Computed properties of V6Ni3Pt (Amm2)

This crystal was built from V3Ni2 (I4/mmm) by replacing 25% of the Ni by Pt in an ordered pattern.

VASP relaxed the cell in r2SCAN, with PBE PAW potentials (V_sv, Ni, Pt), a 500 eV cutoff, Gaussian smearing of 0.1 eV. A copy was also relaxed with the machine-learned potential PET-OMat-S and SOGGA (VASP).

Computing times, on virtual CPUs of a shared Intel Xeon server
Method | k-points | One run
r2SCAN (VASP) | 13×12×12 | 9.2 min on 16 CPUs
SOGGA (VASP) | 13×12×12 | 3.8 min on 16 CPUs
PET-OMat-S | n/a | under 1 s on 1 CPU
One run is the wall time to compute the 10-atom cell from scratch, at fixed geometry with those k-points, plus any analysis of its bands, orbitals and charges, which differs between methods.

The properties listed below are for a state with no moment on Ni. SOGGA is a GGA for solids, which keeps the gradient expansion to second order. The density of states is a broadened average over interpolated bands, and can be 20% or more from the value at the Fermi level itself. The k-mesh alone changes the proportions of a cell here by 10.6%, so axial ratios and single lattice constants are uncertain by about that much.

Method | Formation energy (eV/atom) | Volume per atom (Å³) | Bulk modulus (GPa) | Density of states within 0.4 eV of E_F (states/eV per atom)
r2SCAN | −0.244 | 12.50 | n/a | 0.90
PET-OMat-S | −0.234 | 12.70 | 195 | n/a
SOGGA | −0.242 | 12.19 | n/a | 0.94

It has no band gap in r2SCAN, and the states at the Fermi level are mainly V d.

At 0 K, PET-OMat-S finds no imaginary vibration in a supercell of 40 atoms.

data_V6Ni3Pt
_symmetry_space_group_name_H-M 'Amm2'
_symmetry_Int_Tables_number 38
_cell_length_a 3.599
_cell_length_b 3.592
_cell_length_c 19.331
_cell_angle_alpha 90
_cell_angle_beta 90
_cell_angle_gamma 90
loop_
_atom_site_label
_atom_site_fract_x
_atom_site_fract_y
_atom_site_fract_z
V1 0 0 0.9962
V2 0.5 0 0.4962
V3 0 0 0.8062
V4 0.5 0 0.3065
V5 0.5 0 0.6987
V6 0 0 0.1987
Pt1 0 0 0.5969
Ni1 0.5 0 0.0955
Ni2 0.5 0 0.9025
Ni3 0 0 0.4027